Relaxed structures: FeAsP

In FeAsP, a fraction x of the P atoms was replaced by Sb. Every composition used one cell of 12 atoms with 4 of these sites, and the atoms and the lattice relaxed.

FeAsP (P2/m), relaxed in r2SCAN (VASP):
{"group": "P2/m", "cell": {"a": 5.089, "b": 2.801, "c": 5.804, "beta": 91.36}, "sites": [["As", "2m", 0.1786, 0, 0.6388], ["Fe", "1a", 0, 0, 0], ["Fe", "1h", 0.5, 0.5, 0.5], ["P", "2n", 0.3277, 0.5, 0.1299]]}

FeAsP (P2/m), relaxed in MS0 (VASP):
{"group": "P2/m", "cell": {"a": 5.071, "b": 2.777, "c": 5.833, "beta": 91.1}, "sites": [["As", "2m", 0.1771, 0, 0.6385], ["Fe", "1a", 0, 0, 0], ["Fe", "1h", 0.5, 0.5, 0.5], ["P", "2n", 0.3306, 0.5, 0.1278]]}

Fe4As4SbP3 (Cm), relaxed in PBEsol (VASP):
{"group": "Cm", "cell": {"a": 10.398, "b": 5.637, "c": 7.804, "beta": 131.24}, "sites": [["As", "4b", 0.0199, 0.2515, 0.3608], ["As", "4b", 0.4808, 0.2503, 0.6412], ["Fe", "2a", 0.2486, 0, 0.4973], ["Fe", "2a", 0.2573, 0.5, 0.526], ["Fe", "4b", 0.2551, 0.2413, 0.994], ["P", "2a", 0.1565, 0, 0.1312], ["P", "2a", 0.3252, 0, 0.8417], ["P", "2a", 0.3517, 0.5, 0.8762], ["Sb", "2a", 0.149, 0.5, 0.1356]]}

Fe4As4SbP3 (Cm), relaxed in MS0 (VASP):
{"group": "Cm", "cell": {"a": 10.365, "b": 5.65, "c": 7.869, "beta": 130.91}, "sites": [["As", "4b", 0.0205, 0.2528, 0.3637], ["As", "4b", 0.4801, 0.2492, 0.638], ["Fe", "2a", 0.2475, 0, 0.4978], ["Fe", "2a", 0.2572, 0.5, 0.5233], ["Fe", "4b", 0.2544, 0.2421, 0.9938], ["P", "2a", 0.1499, 0, 0.1236], ["P", "2a", 0.3295, 0, 0.8475], ["P", "2a", 0.3553, 0.5, 0.8793], ["Sb", "2a", 0.1506, 0.5, 0.1374]]}

Fe2As2SbP (C2/m), relaxed in PBEsol (VASP):
{"group": "C2/m", "cell": {"a": 10.614, "b": 5.758, "c": 7.967, "beta": 131.49}, "sites": [["As", "8j", 0.0903, 0.2475, 0.3613], ["Fe", "2c", 0, 0, 0.5], ["Fe", "2d", 0, 0.5, 0.5], ["Fe", "4g", 0, 0.2294, 0], ["P", "4i", 0.2274, 0, 0.1568], ["Sb", "4i", 0.2299, 0.5, 0.1235]]}

Fe2As2SbP (C2/m), relaxed in MS0 (VASP):
{"group": "C2/m", "cell": {"a": 10.604, "b": 5.748, "c": 8.024, "beta": 131.04}, "sites": [["As", "8j", 0.0926, 0.2474, 0.3643], ["Fe", "2c", 0, 0, 0.5], ["Fe", "2d", 0, 0.5, 0.5], ["Fe", "4g", 0, 0.232, 0], ["P", "4i", 0.2257, 0, 0.1491], ["Sb", "4i", 0.2313, 0.5, 0.1268]]}

Fe4As4Sb3P (Cm), relaxed in PBEsol (VASP):
{"group": "Cm", "cell": {"a": 10.836, "b": 5.873, "c": 8.044, "beta": 130.88}, "sites": [["As", "4b", 0.1605, 0.2531, 0.6401], ["As", "4b", 0.3384, 0.2508, 0.3608], ["Fe", "2a", 0.2452, 0.5, 0.495], ["Fe", "2a", 0.2708, 0, 0.526], ["Fe", "4b", 0.2403, 0.2626, 0.9934], ["P", "2a", 0.0285, 0.5, 0.8526], ["Sb", "2a", 0.0154, 0, 0.8504], ["Sb", "2a", 0.4744, 0, 0.12], ["Sb", "2a", 0.4875, 0.5, 0.1673]]}

Fe4As4Sb3P (Cm), relaxed in MS0 (VASP):
{"group": "Cm", "cell": {"a": 10.799, "b": 5.865, "c": 8.115, "beta": 130.49}, "sites": [["As", "4b", 0.1584, 0.2498, 0.6352], ["As", "4b", 0.342, 0.2536, 0.3636], ["Fe", "2a", 0.2332, 0, 0.4778], ["Fe", "2a", 0.2533, 0.5, 0.505], ["Fe", "4b", 0.2591, 0.2603, 0.0068], ["P", "2a", 0.4716, 0.5, 0.1415], ["Sb", "2a", 0.0133, 0.5, 0.8366], ["Sb", "2a", 0.0238, 0, 0.8775], ["Sb", "2a", 0.4856, 0, 0.1504]]}

FeAsSb (P2/m), relaxed in r2SCAN (VASP):
{"group": "P2/m", "cell": {"a": 5.542, "b": 3.032, "c": 6.266, "beta": 92.38}, "sites": [["As", "2m", 0.1856, 0, 0.3622], ["Fe", "1a", 0, 0, 0], ["Fe", "1h", 0.5, 0.5, 0.5], ["Sb", "2n", 0.3089, 0.5, 0.8509]]}

FeAsSb (P2/m), relaxed in PBEsol (VASP):
{"group": "P2/m", "cell": {"a": 5.535, "b": 3.003, "c": 6.191, "beta": 92.66}, "sites": [["As", "2m", 0.1865, 0, 0.3592], ["Fe", "1a", 0, 0, 0], ["Fe", "1h", 0.5, 0.5, 0.5], ["Sb", "2n", 0.3074, 0.5, 0.8489]]}

FeAsSb (P2/m), relaxed in MS0 (VASP):
{"group": "P2/m", "cell": {"a": 5.511, "b": 2.994, "c": 6.279, "beta": 92.16}, "sites": [["As", "2m", 0.1837, 0, 0.3639], ["Fe", "1a", 0, 0, 0], ["Fe", "1h", 0.5, 0.5, 0.5], ["Sb", "2n", 0.3107, 0.5, 0.85]]}
